Relaxed structures: Ni2SbPS6

Sheets with different numbers of (0001) layers were taken from layered Ni2SbPS6, stacked as in the bulk. Indices refer to the conventional cell of the ordered crystal (P31m). Each sheet stands free in vacuum, and its atoms and in-plane lattice relaxed.

A sheet of Ni2SbPS6 (P31m), 1 layer, spin-polarized, relaxed in rev-vdW-DF2 (VASP):
10
Lattice="5.9368 0 0 -2.9684 5.1414 0 0 0 16.4767" pbc="T T F"
Sb 0 0 6.571
S 2.523 0 7.187
S -1.262 2.185 7.187
S 1.707 2.956 7.187
Ni 2.968 1.714 8.586
Ni 0 3.428 8.586
P 0 0 9.233
S 3.993 0 9.962
S 0.972 1.684 9.962
S -1.996 3.458 9.962

A sheet of Ni2SbPS6 (P31m), 2 layers, spin-polarized, relaxed in rev-vdW-DF2 (VASP):
20
Lattice="5.9363 0 0 -2.9681 5.141 0 0 0 22.7042" pbc="T T F"
Sb 0 0 6.536
S 2.532 0 7.164
S -1.266 2.192 7.164
S 1.702 2.948 7.164
Ni 2.968 1.714 8.569
Ni 0 3.427 8.569
P 0 0 9.191
S 3.999 0 9.955
S 0.969 1.678 9.955
S -1.999 3.463 9.955
Sb 0 0 12.785
S 2.541 0 13.442
S -1.27 2.201 13.442
S 1.698 2.94 13.442
Ni 2.968 1.714 14.846
Ni 0 3.427 14.846
P 0 0 15.464
S 3.99 0 16.211
S 0.973 1.685 16.211
S -1.995 3.456 16.211
